Relaxed structures: Sc4PSe3

Biaxial strain was applied to Sc4PSe3 in the (111) plane. Positive strain is tensile. The atoms and the rest of the lattice relaxed, so that the only stress is the imposed one.

Sc4PSe3 (Pm-3m), relaxed in r2SCAN (our DFT code):
{"group": "Pm-3m", "cell": {"a": 5.418}, "sites": [["P", "1b", 0.5, 0.5, 0.5], ["Sc", "1a", 0, 0, 0], ["Sc", "3c", 0, 0.5, 0.5], ["Se", "3d", 0, 0, 0.5]]}

Sc4PSe3 (Pm-3m), relaxed in PBEsol (our DFT code):
{"group": "Pm-3m", "cell": {"a": 5.354}, "sites": [["P", "1b", 0.5, 0.5, 0.5], ["Sc", "1a", 0, 0, 0], ["Sc", "3c", 0, 0.5, 0.5], ["Se", "3d", 0, 0, 0.5]]}

Sc4PSe3 (Pm-3m), relaxed in WC (GPAW):
{"group": "Pm-3m", "cell": {"a": 5.359}, "sites": [["P", "1b", 0.5, 0.5, 0.5], ["Sc", "1a", 0, 0, 0], ["Sc", "3c", 0, 0.5, 0.5], ["Se", "3d", 0, 0, 0.5]]}

Sc4PSe3 (Pm-3m), relaxed in TM (VASP):
{"group": "Pm-3m", "cell": {"a": 5.393}, "sites": [["P", "1b", 0.5, 0.5, 0.5], ["Sc", "1a", 0, 0, 0], ["Sc", "3c", 0, 0.5, 0.5], ["Se", "3d", 0, 0, 0.5]]}

Sc4PSe3 (Pm-3m), relaxed in HSE06 (our DFT code):
{"group": "Pm-3m", "cell": {"a": 5.399}, "sites": [["P", "1b", 0.5, 0.5, 0.5], ["Sc", "1a", 0, 0, 0], ["Sc", "3c", 0, 0.5, 0.5], ["Se", "3d", 0, 0, 0.5]]}

Sc4PSe3 (Pm-3m), relaxed in HSE03 (our DFT code):
{"group": "Pm-3m", "cell": {"a": 5.403}, "sites": [["P", "1b", 0.5, 0.5, 0.5], ["Sc", "1a", 0, 0, 0], ["Sc", "3c", 0, 0.5, 0.5], ["Se", "3d", 0, 0, 0.5]]}

Sc4PSe3 (Pm-3m), relaxed in LDA (SIESTA):
{"group": "Pm-3m", "cell": {"a": 5.314}, "sites": [["P", "1b", 0.5, 0.5, 0.5], ["Sc", "1a", 0, 0, 0], ["Sc", "3c", 0, 0.5, 0.5], ["Se", "3d", 0, 0, 0.5]]}

Sc4PSe3 (Pm-3m), -2% biaxial strain in the (111) plane, relaxed in r2SCAN (our DFT code):
{"group": "R-3m", "cell": {"a": 7.51, "c": 9.562}, "sites": [["P", "3b", 0, 0, 0.5], ["Sc", "3a", 0, 0, 0], ["Sc", "9e", 0, 0.5, 0], ["Se", "9d", 0, 0.5, 0.5]]}

Sc4PSe3 (Pm-3m), -2% biaxial strain in the (111) plane, relaxed in PBEsol (our DFT code):
{"group": "R-3m", "cell": {"a": 7.42, "c": 9.466}, "sites": [["P", "3b", 0, 0, 0.5], ["Sc", "3a", 0, 0, 0], ["Sc", "9e", 0, 0.5, 0], ["Se", "9d", 0, 0.5, 0.5]]}

Sc4PSe3 (Pm-3m), -2% biaxial strain in the (111) plane, relaxed in WC (GPAW):
{"group": "R-3m", "cell": {"a": 7.427, "c": 9.477}, "sites": [["P", "3b", 0, 0, 0.5], ["Sc", "3a", 0, 0, 0], ["Sc", "9e", 0, 0.5, 0], ["Se", "9d", 0, 0.5, 0.5]]}

Sc4PSe3 (Pm-3m), -2% biaxial strain in the (111) plane, relaxed in TM (VASP):
{"group": "R-3m", "cell": {"a": 7.475, "c": 9.548}, "sites": [["P", "3b", 0, 0, 0.5], ["Sc", "3a", 0, 0, 0], ["Sc", "9e", 0, 0.5, 0], ["Se", "9d", 0, 0.5, 0.5]]}

Sc4PSe3 (Pm-3m), -2% biaxial strain in the (111) plane, relaxed in HSE06 (our DFT code):
{"group": "R-3m", "cell": {"a": 7.482, "c": 9.545}, "sites": [["P", "3b", 0, 0, 0.5], ["Sc", "3a", 0, 0, 0], ["Sc", "9e", 0, 0.5, 0], ["Se", "9d", 0, 0.5, 0.5]]}

Sc4PSe3 (Pm-3m), -2% biaxial strain in the (111) plane, relaxed in HSE03 (our DFT code):
{"group": "R-3m", "cell": {"a": 7.488, "c": 9.553}, "sites": [["P", "3b", 0, 0, 0.5], ["Sc", "3a", 0, 0, 0], ["Sc", "9e", 0, 0.5, 0], ["Se", "9d", 0, 0.5, 0.5]]}

Sc4PSe3 (Pm-3m), -2% biaxial strain in the (111) plane, relaxed in LDA (SIESTA):
{"group": "R-3m", "cell": {"a": 7.365, "c": 9.403}, "sites": [["P", "3b", 0, 0, 0.5], ["Sc", "3a", 0, 0, 0], ["Sc", "9e", 0, 0.5, 0], ["Se", "9d", 0, 0.5, 0.5]]}

Sc4PSe3 (Pm-3m), -1% biaxial strain in the (111) plane, relaxed in r2SCAN (our DFT code):
{"group": "R-3m", "cell": {"a": 7.586, "c": 9.471}, "sites": [["P", "3b", 0, 0, 0.5], ["Sc", "3a", 0, 0, 0], ["Sc", "9e", 0, 0.5, 0], ["Se", "9d", 0, 0.5, 0.5]]}

Sc4PSe3 (Pm-3m), -1% biaxial strain in the (111) plane, relaxed in PBEsol (our DFT code):
{"group": "R-3m", "cell": {"a": 7.496, "c": 9.368}, "sites": [["P", "3b", 0, 0, 0.5], ["Sc", "3a", 0, 0, 0], ["Sc", "9e", 0, 0.5, 0], ["Se", "9d", 0, 0.5, 0.5]]}

Sc4PSe3 (Pm-3m), -1% biaxial strain in the (111) plane, relaxed in WC (GPAW):
{"group": "R-3m", "cell": {"a": 7.503, "c": 9.378}, "sites": [["P", "3b", 0, 0, 0.5], ["Sc", "3a", 0, 0, 0], ["Sc", "9e", 0, 0.5, 0], ["Se", "9d", 0, 0.5, 0.5]]}

Sc4PSe3 (Pm-3m), -1% biaxial strain in the (111) plane, relaxed in TM (VASP):
{"group": "R-3m", "cell": {"a": 7.552, "c": 9.442}, "sites": [["P", "3b", 0, 0, 0.5], ["Sc", "3a", 0, 0, 0], ["Sc", "9e", 0, 0.5, 0], ["Se", "9d", 0, 0.5, 0.5]]}

Sc4PSe3 (Pm-3m), -1% biaxial strain in the (111) plane, relaxed in HSE06 (our DFT code):
{"group": "R-3m", "cell": {"a": 7.559, "c": 9.444}, "sites": [["P", "3b", 0, 0, 0.5], ["Sc", "3a", 0, 0, 0], ["Sc", "9e", 0, 0.5, 0], ["Se", "9d", 0, 0.5, 0.5]]}

Sc4PSe3 (Pm-3m), -1% biaxial strain in the (111) plane, relaxed in HSE03 (our DFT code):
{"group": "R-3m", "cell": {"a": 7.565, "c": 9.453}, "sites": [["P", "3b", 0, 0, 0.5], ["Sc", "3a", 0, 0, 0], ["Sc", "9e", 0, 0.5, 0], ["Se", "9d", 0, 0.5, 0.5]]}

Sc4PSe3 (Pm-3m), -1% biaxial strain in the (111) plane, relaxed in LDA (SIESTA):
{"group": "R-3m", "cell": {"a": 7.44, "c": 9.302}, "sites": [["P", "3b", 0, 0, 0.5], ["Sc", "3a", 0, 0, 0], ["Sc", "9e", 0, 0.5, 0], ["Se", "9d", 0, 0.5, 0.5]]}

Sc4PSe3 (Pm-3m), +1% biaxial strain in the (111) plane, relaxed in r2SCAN (our DFT code):
{"group": "R-3m", "cell": {"a": 7.74, "c": 9.302}, "sites": [["P", "3b", 0, 0, 0.5], ["Sc", "3a", 0, 0, 0], ["Sc", "9e", 0, 0.5, 0], ["Se", "9d", 0, 0.5, 0.5]]}

Sc4PSe3 (Pm-3m), +1% biaxial strain in the (111) plane, relaxed in PBEsol (our DFT code):
{"group": "R-3m", "cell": {"a": 7.648, "c": 9.183}, "sites": [["P", "3b", 0, 0, 0.5], ["Sc", "3a", 0, 0, 0], ["Sc", "9e", 0, 0.5, 0], ["Se", "9d", 0, 0.5, 0.5]]}

Sc4PSe3 (Pm-3m), +1% biaxial strain in the (111) plane, relaxed in WC (GPAW):
{"group": "R-3m", "cell": {"a": 7.654, "c": 9.19}, "sites": [["P", "3b", 0, 0, 0.5], ["Sc", "3a", 0, 0, 0], ["Sc", "9e", 0, 0.5, 0], ["Se", "9d", 0, 0.5, 0.5]]}

Sc4PSe3 (Pm-3m), +1% biaxial strain in the (111) plane, relaxed in TM (VASP):
{"group": "R-3m", "cell": {"a": 7.704, "c": 9.249}, "sites": [["P", "3b", 0, 0, 0.5], ["Sc", "3a", 0, 0, 0], ["Sc", "9e", 0, 0.5, 0], ["Se", "9d", 0, 0.5, 0.5]]}

Sc4PSe3 (Pm-3m), +1% biaxial strain in the (111) plane, relaxed in HSE06 (our DFT code):
{"group": "R-3m", "cell": {"a": 7.712, "c": 9.262}, "sites": [["P", "3b", 0, 0, 0.5], ["Sc", "3a", 0, 0, 0], ["Sc", "9e", 0, 0.5, 0], ["Se", "9d", 0, 0.5, 0.5]]}

Sc4PSe3 (Pm-3m), +1% biaxial strain in the (111) plane, relaxed in HSE03 (our DFT code):
{"group": "R-3m", "cell": {"a": 7.718, "c": 9.269}, "sites": [["P", "3b", 0, 0, 0.5], ["Sc", "3a", 0, 0, 0], ["Sc", "9e", 0, 0.5, 0], ["Se", "9d", 0, 0.5, 0.5]]}

Sc4PSe3 (Pm-3m), +1% biaxial strain in the (111) plane, relaxed in LDA (SIESTA):
{"group": "R-3m", "cell": {"a": 7.59, "c": 9.109}, "sites": [["P", "3b", 0, 0, 0.5], ["Sc", "3a", 0, 0, 0], ["Sc", "9e", 0, 0.5, 0], ["Se", "9d", 0, 0.5, 0.5]]}

Sc4PSe3 (Pm-3m), +2% biaxial strain in the (111) plane, relaxed in r2SCAN (our DFT code):
{"group": "R-3m", "cell": {"a": 7.816, "c": 9.223}, "sites": [["P", "3b", 0, 0, 0.5], ["Sc", "3a", 0, 0, 0], ["Sc", "9e", 0, 0.5, 0], ["Se", "9d", 0, 0.5, 0.5]]}

Sc4PSe3 (Pm-3m), +2% biaxial strain in the (111) plane, relaxed in PBEsol (our DFT code):
{"group": "R-3m", "cell": {"a": 7.723, "c": 9.097}, "sites": [["P", "3b", 0, 0, 0.5], ["Sc", "3a", 0, 0, 0], ["Sc", "9e", 0, 0.5, 0], ["Se", "9d", 0, 0.5, 0.5]]}

Sc4PSe3 (Pm-3m), +2% biaxial strain in the (111) plane, relaxed in WC (GPAW):
{"group": "R-3m", "cell": {"a": 7.73, "c": 9.102}, "sites": [["P", "3b", 0, 0, 0.5], ["Sc", "3a", 0, 0, 0], ["Sc", "9e", 0, 0.5, 0], ["Se", "9d", 0, 0.5, 0.5]]}

Sc4PSe3 (Pm-3m), +2% biaxial strain in the (111) plane, relaxed in TM (VASP):
{"group": "R-3m", "cell": {"a": 7.78, "c": 9.154}, "sites": [["P", "3b", 0, 0, 0.5], ["Sc", "3a", 0, 0, 0], ["Sc", "9e", 0, 0.5, 0], ["Se", "9d", 0, 0.5, 0.5]]}

Sc4PSe3 (Pm-3m), +2% biaxial strain in the (111) plane, relaxed in HSE06 (our DFT code):
{"group": "R-3m", "cell": {"a": 7.788, "c": 9.178}, "sites": [["P", "3b", 0, 0, 0.5], ["Sc", "3a", 0, 0, 0], ["Sc", "9e", 0, 0.5, 0], ["Se", "9d", 0, 0.5, 0.5]]}

Sc4PSe3 (Pm-3m), +2% biaxial strain in the (111) plane, relaxed in HSE03 (our DFT code):
{"group": "R-3m", "cell": {"a": 7.794, "c": 9.184}, "sites": [["P", "3b", 0, 0, 0.5], ["Sc", "3a", 0, 0, 0], ["Sc", "9e", 0, 0.5, 0], ["Se", "9d", 0, 0.5, 0.5]]}

Sc4PSe3 (Pm-3m), +2% biaxial strain in the (111) plane, relaxed in LDA (SIESTA):
{"group": "R-3m", "cell": {"a": 7.665, "c": 9.019}, "sites": [["P", "3b", 0, 0, 0.5], ["Sc", "3a", 0, 0, 0], ["Sc", "9e", 0, 0.5, 0], ["Se", "9d", 0, 0.5, 0.5]]}

Sc4PSe3 (Pm-3m), +2% biaxial strain in the (111) plane, other dimensions held, relaxed in r2SCAN (our DFT code):
{"group": "R-3m", "cell": {"a": 7.816, "c": 9.385}, "sites": [["P", "3b", 0, 0, 0.5], ["Sc", "3a", 0, 0, 0], ["Sc", "9e", 0, 0.5, 0], ["Se", "9d", 0, 0.5, 0.5]]}

Sc4PSe3 (Pm-3m), +2% biaxial strain in the (111) plane, other dimensions held, relaxed in PBEsol (our DFT code):
{"group": "R-3m", "cell": {"a": 7.723, "c": 9.274}, "sites": [["P", "3b", 0, 0, 0.5], ["Sc", "3a", 0, 0, 0], ["Sc", "9e", 0, 0.5, 0], ["Se", "9d", 0, 0.5, 0.5]]}

Sc4PSe3 (Pm-3m), +2% biaxial strain in the (111) plane, other dimensions held, relaxed in WC (GPAW):
{"group": "R-3m", "cell": {"a": 7.73, "c": 9.282}, "sites": [["P", "3b", 0, 0, 0.5], ["Sc", "3a", 0, 0, 0], ["Sc", "9e", 0, 0.5, 0], ["Se", "9d", 0, 0.5, 0.5]]}

Sc4PSe3 (Pm-3m), +2% biaxial strain in the (111) plane, other dimensions held, relaxed in TM (VASP):
{"group": "R-3m", "cell": {"a": 7.78, "c": 9.342}, "sites": [["P", "3b", 0, 0, 0.5], ["Sc", "3a", 0, 0, 0], ["Sc", "9e", 0, 0.5, 0], ["Se", "9d", 0, 0.5, 0.5]]}

Sc4PSe3 (Pm-3m), +2% biaxial strain in the (111) plane, other dimensions held, relaxed in HSE06 (our DFT code):
{"group": "R-3m", "cell": {"a": 7.788, "c": 9.351}, "sites": [["P", "3b", 0, 0, 0.5], ["Sc", "3a", 0, 0, 0], ["Sc", "9e", 0, 0.5, 0], ["Se", "9d", 0, 0.5, 0.5]]}

Sc4PSe3 (Pm-3m), +2% biaxial strain in the (111) plane, other dimensions held, relaxed in HSE03 (our DFT code):
{"group": "R-3m", "cell": {"a": 7.794, "c": 9.358}, "sites": [["P", "3b", 0, 0, 0.5], ["Sc", "3a", 0, 0, 0], ["Sc", "9e", 0, 0.5, 0], ["Se", "9d", 0, 0.5, 0.5]]}

Sc4PSe3 (Pm-3m), +2% biaxial strain in the (111) plane, other dimensions held, relaxed in LDA (SIESTA):
{"group": "R-3m", "cell": {"a": 7.665, "c": 9.204}, "sites": [["P", "3b", 0, 0, 0.5], ["Sc", "3a", 0, 0, 0], ["Sc", "9e", 0, 0.5, 0], ["Se", "9d", 0, 0.5, 0.5]]}
